Relaxed structures: Ru5Co2

The amount of Ni in Ru5Co2 was varied, by putting it in place of one Ru atom (site 3 of 3) in cells of 28 and 7 atoms. In each cell the atoms and the lattice relaxed.

Ni substituting for Ru (site 3 of 3) in Ru5Co2 (R-3m), 5% Ni, spin-polarized, relaxed in PBEsol:
{"group": "R-3m", "cell": {"a": 5.252, "c": 44.241}, "sites": [["Co", "6c", 0, 0, 0.1453], ["Co", "18h", 0.0003, 0.5002, 0.8548], ["Ni", "3a", 0, 0, 0], ["Ru", "6c", 0, 0, 0.2841], ["Ru", "6c", 0, 0, 0.4304], ["Ru", "9e", 0, 0.5, 0], ["Ru", "18h", 0.0002, 0.5001, 0.716], ["Ru", "18h", 0.0008, 0.5004, 0.5684]]}

Ni substituting for Ru (site 3 of 3) in Ru5Co2 (R-3m), 20% Ni, spin-polarized, relaxed in PBEsol:
7
Lattice="-1.3072 2.2642 0 1.3072 2.2642 0 -1.3072 -0.7547 -14.5561" pbc="T T T"
Ru -1.307 2.264 -12.458
Ru -1.307 0.755 -10.327
Co 0 1.509 -8.231
Co -1.307 2.264 -6.325
Ru 0 3.019 -4.23
Ru 0 1.509 -2.098
Ni 0 0 0
